Relaxed structures: WMoSe2Te2

In WMoSe2Te2, one W atom in 4 was replaced by Ti, V or Nb. All runs used one cell of 24 atoms, in which the atoms and the lattice relaxed.

Ti substituting for W in WMoSe2Te2 (P3m1), 1 in 4, spin-polarized, relaxed in rev-vdW-DF2 (VASP):
{"group": "P3m1", "cell": {"a": 6.889, "c": 13.455}, "sites": [["Mo", "1b", "1/3", "2/3", 0.267], ["Mo", "3d", 0.3333, 0.1667, 0.2665], ["Se", "1a", 0, 0, 0.3859], ["Se", "1b", "1/3", "2/3", 0.6137], ["Se", "3d", 0.3331, 0.1666, 0.6144], ["Se", "3d", 0.5004, 0.0008, 0.3862], ["Te", "1a", 0, 0, 0.1278], ["Te", "1b", "1/3", "2/3", 0.8719], ["Te", "3d", 0.0003, 0.5002, 0.128], ["Te", "3d", 0.3328, 0.1664, 0.8728], ["Ti", "1a", 0, 0, 0.7315], ["W", "3d", 0.5, 0, 0.7329]]}

Nb substituting for W in WMoSe2Te2 (P3m1), 1 in 4, relaxed in rev-vdW-DF2 (VASP):
{"group": "P3m1", "cell": {"a": 6.887, "c": 13.444}, "sites": [["Mo", "1b", "1/3", "2/3", 0.2672], ["Mo", "3d", 0.3334, 0.1667, 0.2668], ["Nb", "1a", 0, 0, 0.732], ["Se", "1a", 0, 0, 0.3862], ["Se", "1b", "1/3", "2/3", 0.6151], ["Se", "3d", 0.3377, 0.1688, 0.6122], ["Se", "3d", 0.5002, 0.0004, 0.3864], ["Te", "1a", 0, 0, 0.1279], ["Te", "1b", "1/3", "2/3", 0.8706], ["Te", "3d", 0.0003, 0.5002, 0.128], ["Te", "3d", 0.3361, 0.168, 0.8742], ["W", "3d", 0.5018, 0.0035, 0.7327]]}
